Zn3Se2Te (P63mc)

Zn3Se2Te was derived from Cd3Se2Te (P3m1; itself made from CdSe by substitution) by rearranging the Se and Te atoms into a pattern of space group P63mc, then replacing Cd by Zn.

Method
The geometry is from r2SCAN (VASP, 450 eV cutoff) under symmetry constraints. Single-point runs followed with the hybrid HSE06@PBE (GPAW). Values from PBEsol (GPAW) follow a separate relaxation.

Computing times, on virtual CPUs of a shared server
Method | k-points | One run
r2SCAN (VASP) | 7×7×1 | not given
PBEsol (GPAW) | 7×7×1 | 6.1 min on 2 CPUs
mBJ (VASP) | 7×7×1 | not given
HSE06@PBE (GPAW) | 4×4×1 | 3.7 min on 4 CPUs
One run is the wall time to compute the 12-atom cell from scratch, at fixed geometry with those k-points, plus any analysis of its bands, orbitals and charges, which differs between methods.

Spin-orbit coupling is left out of the properties listed below, though the crystal holds Te.

Structure
data_Zn3Se2Te
_symmetry_space_group_name_H-M 'P63mc'
_symmetry_Int_Tables_number 186
_cell_length_a 4.109
_cell_length_b 4.109
_cell_length_c 20.244
_cell_angle_alpha 90
_cell_angle_beta 90
_cell_angle_gamma 120
loop_
_atom_site_label
_atom_site_fract_x
_atom_site_fract_y
_atom_site_fract_z
Se1 0.6667 0.3333 0.288
Se2 0.3333 0.6667 0.1281
Te1 0.3333 0.6667 0.4568
Zn1 0.6667 0.3333 0.1663
Zn2 0.3333 0.6667 0.3261
Zn3 0.3333 0.6667 0.007

Properties
Property | r2SCAN | HSE06@PBE | PBEsol
Band gap (eV) | 1.07 | 1.39 | 0.54
Formation energy (eV/atom) | −0.721 | n/a | −0.550
Volume per atom (Å³) | 24.66 | n/a | 24.15
Harmonic-mean electron mass (m_e) | 0.126 | n/a | 0.087
Harmonic-mean hole mass (m_e) | 0.29 | n/a | 0.23

In r2SCAN the gap is direct; the valence edge is mainly Te p; the conduction edge is mainly Zn s and Se s. mBJ in the program VASP disagrees on the band gap, giving 1.86 eV.

Stability
At 0 K, the machine-learned potential PET-OMAD-S+D3(BJ) finds no imaginary vibration in a supercell of 48 atoms.